Relaxed structures: Pt2HgSe3

The amount of Sb in Pt2HgSe3 was varied, by putting it in place of one Hg atom in cells of 36 and 24 atoms. In each cell the atoms and the lattice relaxed.

Pt2HgSe3 (P-3m1), relaxed in PBE (VASP):
{"group": "P-3m1", "cell": {"a": 7.509, "c": 5.478}, "sites": [["Hg", "2d", "1/3", "2/3", 0.6505], ["Pt", "1a", 0, 0, 0], ["Pt", "3e", 0, 0.5, 0], ["Se", "6i", 0.1723, 0.3445, 0.2316]]}

Sb substituting for Hg in Pt2HgSe3 (P-3m1), 16.7% Sb, relaxed in PBE (VASP):
{"group": "R3", "cell": {"a": 13.066, "c": 16.402}, "sites": [["Hg", "3a", 0, 0, 0.4488], ["Hg", "3a", 0, 0, 0.7828], ["Hg", "9b", 0.0001, 0.3317, 0.5503], ["Pt", "9b", 0.0001, 0.6657, 0.9998], ["Pt", "9b", 0.0009, 0.1672, 0.6675], ["Pt", "9b", 0.1662, 0.4992, 0.6696], ["Pt", "9b", 0.1666, 0.4993, 0.9995], ["Sb", "3a", 0, 0, 0.0967], ["Se", "9b", 0.0003, 0.4946, 0.0766], ["Se", "9b", 0.0005, 0.8381, 0.9239], ["Se", "9b", 0.0007, 0.8383, 0.2565], ["Se", "9b", 0.0024, 0.4993, 0.4114], ["Se", "9b", 0.1609, 0.1599, 0.5906], ["Se", "9b", 0.1634, 0.336, 0.0783]]}

Sb substituting for Hg in Pt2HgSe3 (P-3m1), 25% Sb, relaxed in PBE (VASP):
{"group": "P3m1", "cell": {"a": 7.545, "c": 10.95}, "sites": [["Hg", "1b", "1/3", "2/3", 0.8264], ["Hg", "1c", "2/3", "1/3", 0.1727], ["Hg", "1c", "2/3", "1/3", 0.6757], ["Pt", "1a", 0, 0, 0.0026], ["Pt", "1a", 0, 0, 0.4957], ["Pt", "3d", 0.0008, 0.5004, 0.0017], ["Pt", "3d", 0.501, 0.002, 0.4949], ["Sb", "1b", "1/3", "2/3", 0.3535], ["Se", "3d", 0.1704, 0.3408, 0.6131], ["Se", "3d", 0.1711, 0.3423, 0.1158], ["Se", "3d", 0.3414, 0.1707, 0.3781], ["Se", "3d", 0.3426, 0.1713, 0.8875]]}
